Relaxed structures: Ba2Mg4In3Ga

One point defect at a time was put into Ba2Mg4In3Ga: Mg vacancy (site 2 of 3); B interstitial. The perfect cell has 30 atoms. Its lattice was held, and the atoms relaxed.

Ba2Mg4In3Ga (P-4m2), relaxed in r2SCAN:
{"group": "P-4m2", "cell": {"a": 4.881, "c": 12.228}, "sites": [["Ba", "2g", 0, 0.5, 0.7436], ["Ga", "1d", 0, 0, 0.5], ["In", "1c", 0.5, 0.5, 0.5], ["In", "2g", 0, 0.5, 0.1367], ["Mg", "1a", 0, 0, 0], ["Mg", "1b", 0.5, 0.5, 0], ["Mg", "2g", 0, 0.5, 0.3749]]}

Ba2Mg4In3Ga (started in P-4m2), relaxed in PBEsol (doubtful: it relaxed to a cell whose proportions differ from the given one's by over 8%):
{"group": "C222", "cell": {"a": 6.794, "b": 6.797, "c": 12.198}, "sites": [["Ba", "4k", 0.25, 0.25, 0.7434], ["Ga", "2d", 0, 0, 0.5], ["In", "2c", 0, 0.5, 0.5], ["In", "4k", 0.25, 0.25, 0.1383], ["Mg", "2a", 0, 0, 0], ["Mg", "2b", 0, 0.5, 0], ["Mg", "4k", 0.25, 0.25, 0.3733]]}

A neutral Mg vacancy (site 2 of 3) in Ba2Mg4In3Ga (P-4m2), 30-atom cell, relaxed in r2SCAN:
{"group": "C222", "cell": {"a": 6.903, "b": 20.708, "c": 12.228}, "sites": [["Ba", "4k", 0.25, 0.25, 0.2736], ["Ba", "8l", 0.2394, 0.4115, 0.7483], ["Ga", "2c", 0, 0.5, 0.5], ["Ga", "4h", 0, 0.1544, 0.5], ["In", "2d", 0, 0, 0.5], ["In", "4h", 0, 0.3476, 0.5], ["In", "4k", 0.25, 0.25, 0.8521], ["In", "8l", 0.1687, 0.0604, 0.0954], ["Mg", "2b", 0, 0.5, 0], ["Mg", "4g", 0, 0.1788, 0], ["Mg", "4g", 0, 0.3342, 0], ["Mg", "4k", 0.25, 0.25, 0.6065], ["Mg", "8l", 0.2404, 0.0773, 0.36]]}

A neutral Mg vacancy (site 2 of 3) in Ba2Mg4In3Ga (P-4m2), 30-atom cell, relaxed in PBEsol:
{"group": "C222", "cell": {"a": 6.797, "b": 20.383, "c": 12.198}, "sites": [["Ba", "4k", 0.25, 0.25, 0.2742], ["Ba", "8l", 0.2364, 0.4113, 0.7493], ["Ga", "2c", 0, 0.5, 0.5], ["Ga", "4h", 0, 0.1525, 0.5], ["In", "2d", 0, 0, 0.5], ["In", "4h", 0, 0.3498, 0.5], ["In", "4k", 0.25, 0.25, 0.8489], ["In", "8l", 0.1656, 0.06, 0.0978], ["Mg", "2b", 0, 0.5, 0], ["Mg", "4g", 0, 0.1794, 0], ["Mg", "4g", 0, 0.3352, 0], ["Mg", "4k", 0.25, 0.25, 0.6053], ["Mg", "8l", 0.2391, 0.0765, 0.3536]]}

A neutral B interstitial in Ba2Mg4In3Ga (P-4m2), 30-atom cell, relaxed in r2SCAN:
31
Lattice="-4.8809 -4.8809 0 -9.7617 4.8808 0 0 0 -12.2282" pbc="T T T"
Mg -7.321 -2.438 -12.215
Mg -2.419 -2.409 -12.208
Mg -9.768 -0.104 -12.212
Mg -4.835 0.043 -12.226
In -12.264 -0.031 -10.596
In -7.368 0.016 -10.49
In -2.421 0.052 -10.48
Ba -4.907 -2.251 -9.223
Ba -9.867 2.348 -9.189
Ba -4.943 2.427 -8.992
Mg -12.763 0.152 -7.715
Mg -2.324 0.046 -7.522
Mg -7.662 0.123 -7.428
B -5.123 -3.777 -6.518
Ga -10.303 -0.017 -6.363
In -6.907 -2.296 -6.139
Ga -4.951 -0.078 -6.103
In -11.999 2.369 -6.084
In -7.28 2.652 -6.121
Ga -9.737 4.117 -5.799
Mg -9.548 -2.317 -4.79
Mg -4.599 -2.509 -4.516
Mg -9.609 1.847 -4.45
Ba -2.337 0 -3.234
Ba -7.078 -0.054 -3.069
Ba -12.225 -0.141 -3.023
In -9.661 -2.447 -1.797
In -4.826 -2.467 -1.625
In -9.738 2.343 -1.612
Mg -0.054 -0.04 -0.011
Mg -7.242 2.398 -0.013

A neutral B interstitial in Ba2Mg4In3Ga (P-4m2), 30-atom cell, relaxed in PBEsol (doubtful: it relaxed to a cell whose proportions differ from the given one's by over 8%):
31
Lattice="-4.8065 -4.8065 0 -9.6096 4.8031 0 0 0 -12.1979" pbc="T T T"
Mg -7.224 -2.382 -12.175
Mg -9.607 -0.108 -12.177
Mg -4.768 0.063 -12.183
Mg -11.99 2.416 -12.159
In -12.068 -0.068 -10.568
In -7.25 0.021 -10.426
In -2.365 0.06 -10.442
Ba -4.811 -2.202 -9.208
Ba -9.736 2.278 -9.155
Ba -4.854 2.382 -8.944
Mg -12.583 0.087 -7.755
Mg -2.194 0.078 -7.538
Mg -7.5 0.117 -7.448
B -4.899 -3.623 -6.51
Ga -10.144 -0.018 -6.407
In -6.794 -2.258 -6.129
Ga -4.783 -0.102 -6.07
In -11.952 2.34 -6.124
In -7.192 2.584 -6.077
Ga -9.576 4.104 -5.727
Mg -9.392 -2.264 -4.775
Mg -9.55 1.792 -4.455
Mg -4.579 -2.472 -4.402
Ba -2.313 -0.004 -3.208
Ba -6.973 -0.032 -3.087
Ba -12.067 -0.17 -3.015
In -9.513 -2.399 -1.822
In -4.767 -2.427 -1.585
In -9.615 2.287 -1.648
Mg -7.145 2.335 -0.035
Mg -9.657 4.739 -0.012
